Y2ZnGeO6 (R-3)

Y2ZnGeO6 was built from La2ZnGeO6 (R-3) by replacing La by Y.

HSE06: hybrid DFT (our DFT code), gave the structure
r2SCAN: meta-GGA DFT (our DFT code), relaxed for itself
SevenNet-0: machine-learned potential, relaxed for itself
MS1: meta-GGA DFT (VASP), relaxed for itself

Computing times, on virtual CPUs of a shared AMD EPYC server
Method | k-points | One run
HSE06 (our DFT code) | 5×5×5 | 42 s on 2 CPUs
HSE06 (VASP) | 3×3×3 | not given
r2SCAN (our DFT code) | 5×5×5 | 17 s on 1 CPU
MS1 (VASP) | 5×5×5 | not given
LAK (VASP) | 5×5×5 | not given
DD-RSH-CAM (our DFT code) | 3×3×3 | 41 s on 1 CPU
HSE06+BSE (VASP) | 5×5×5 | not given
SevenNet-0 | n/a | under 1 s on 1 CPU
One run is the wall time to compute the 10-atom cell from scratch, at fixed geometry with those k-points, plus any analysis of its bands, orbitals and charges, which differs between methods. One run of DD-RSH-CAM (our DFT code) leaves out the run for its permittivity. Semilocal runs correct the energies, forces and stresses of HSE06 (VASP) for a coarse k-mesh, and a single run's time leaves them out. The time of a method with +BSE in its name includes its semilocal bands and screening, but not the run whose gap it borrows.

MS1 is a meta-GGA “made simple”, with one fitted parameter. MS1 typically makes a semiconductor's gap 0.6 eV too narrow.

The crystal is trigonal (R-3). Its primitive cell in fractional coordinates:
a, b, c = 5.348, 5.348, 5.348 Å; α, β, γ = 61.5°, 61.5°, 61.5°
O 0.2803 0.6394 0.8336
O 0.7197 0.3606 0.1664
O 0.8336 0.2803 0.6394
O 0.1664 0.7197 0.3606
O 0.6394 0.8336 0.2803
O 0.3606 0.1664 0.7197
Zn 0 0 0
Ge 0.5 0.5 0.5
Y 0.2637 0.2637 0.2637
Y 0.7363 0.7363 0.7363

Y has 6 O at 2.21 to 2.49 Å; Zn has 6 O at 2.09 Å; Ge has 6 O at 1.88 Å.

Property | HSE06 | r2SCAN | SevenNet-0 | MS1
Band gap (eV) | 5.61 | 4.45 | n/a | 3.97
Formation energy (eV/atom) | −2.644 | −2.791 | −2.555 | −2.654
Volume per atom (Å³) | 11.18 | 11.14 | 11.69 | 11.31
Bulk modulus (GPa) | n/a | n/a | 137 | n/a
Harmonic-mean electron mass (m_e) | n/a | 0.507 | n/a | 0.477
Shear modulus (GPa) | n/a | n/a | 52 | n/a

In HSE06 the gap is indirect; the conduction edge is mainly O s, Zn s and Ge s. The hybrid DD-RSH-CAM in our DFT code disagrees on the band gap, giving 7.14 eV. Excitons were added by the Bethe-Salpeter equation (HSE06+BSE, in VASP), on PBEsol bands moved rigidly to the gap of HSE06. The equation's k-mesh and limited bands can put its refractive index 5% off, or 10% near the absorption edge. HSE06's gap is often 1 to 3 eV too narrow in a wide-gap crystal, and about 1 eV in a thin film, which puts the excitons too low by as much, and an index up to 15% too high. In HSE06+BSE, the mean refractive index at 589 nm is 2.14.

At 0 K, PBEsol in our DFT code finds no imaginary vibration at the zone centre, though r2SCAN finds a vibration that is very soft or unstable.